Relaxed structures: LiVS2

In LiVS2, every V atom was replaced by Ti, Cr or Fe. Each began in the structure of LiVS2, and the atoms and the lattice relaxed within its symmetry.

LiVS2 (P-3m1), unstable to distortion according to a learned potential, relaxed in LDA (GPAW):
{"group": "P-3m1", "cell": {"a": 3.239, "c": 6.102}, "sites": [["Li", "1b", 0, 0, 0.5], ["S", "2d", "1/3", "2/3", 0.7673], ["V", "1a", 0, 0, 0]]}

LiTiS2 (P-3m1), relaxed in LDA (GPAW):
{"group": "P-3m1", "cell": {"a": 3.354, "c": 6.091}, "sites": [["Li", "1b", 0, 0, 0.5], ["S", "2d", "1/3", "2/3", 0.7604], ["Ti", "1a", 0, 0, 0]]}

LiCrS2 (P-3m1), spin-polarized, relaxed in LDA (GPAW):
{"group": "P-3m1", "cell": {"a": 3.42, "c": 5.81}, "sites": [["Cr", "1a", 0, 0, 0], ["Li", "1b", 0, 0, 0.5], ["S", "2d", "1/3", "2/3", 0.7769]]}

LiFeS2 (P-3m1), spin-polarized, relaxed in LDA (GPAW):
{"group": "P-3m1", "cell": {"a": 3.341, "c": 5.542}, "sites": [["Fe", "1a", 0, 0, 0], ["Li", "1b", 0, 0, 0.5], ["S", "2d", "1/3", "2/3", 0.7917]]}
